Computed properties of YScTa2N4O2 (Cm)

YScTa2N4O2 was derived from LaTaN2O (P21/c) by replacing La by Y, then relaxing it anew from a structure of space group Ima2, then replacing 50% of the Y by Sc in an ordered pattern.

The geometry is from PBEsol (VASP, 520 eV cutoff) under symmetry constraints. Single-point runs followed with the hybrid HSE06 (Quantum ESPRESSO). Values from the machine-learned potential MACE-MPA-0 follow a separate relaxation.

Computing times, on virtual CPUs of a shared Intel Xeon server
Method | k-points | One run
PBEsol (VASP) | 6×6×6 | not given
MVS (VASP) | 6×6×6 | not given
r2SCAN (GPAW) | 6×6×6 | 22 min on 8 CPUs
r2SCANh (VASP) | 3×3×3 | not given
HSE06 (Quantum ESPRESSO) | 3×3×3 | not given
MACE-MPA-0 | n/a | under 1 s on 1 CPU
One run is the wall time to compute the 10-atom cell from scratch, at fixed geometry with those k-points, plus any analysis of its bands, orbitals and charges, which differs between methods.

The relaxed crystal lies within 0.1 Å of the higher symmetry Imm2. In a test of crystals so near a higher symmetry, about one in twenty had stopped over 1 meV per atom short of its minimum.

Band gap (eV): PBEsol gives 0.97, HSE06 gives 1.73
Formation energy (eV/atom): PBEsol gives −2.001, MACE-MPA-0 gives −1.949
Volume per atom (Å³): PBEsol gives 11.88, MACE-MPA-0 gives 12.32
Harmonic-mean electron mass (m_e): PBEsol gives 0.369

In PBEsol the gap is indirect; the valence edge is mainly N p; the conduction edge is mainly Ta d.

At 0 K, MACE-MPA-0 finds a vibration that is very soft or unstable. Its PBEsol energy of mixing from YTaN2O and ScTaN2O in the Ima2 structure is +4 meV/atom.

The crystal is monoclinic (Cm). Its primitive cell in extended XYZ format, in Å:
10
Lattice="-3.8606 2.7373 2.7953 3.8606 -2.7519 2.8097 3.8606 2.7519 -2.8097" pbc="T T T"
N 0.558 4.194 1.275
N -0.558 1.43 1.37
N -0.558 1.443 4.084
N 4.419 1.43 1.37
O 1.93 1.955 -0.041
O 1.93 0.67 2.759
Sc -1.93 2.463 2.735
Y 5.791 0.162 -0.069
Ta 3.872 2.715 -0.042
Ta 3.849 -0.037 2.767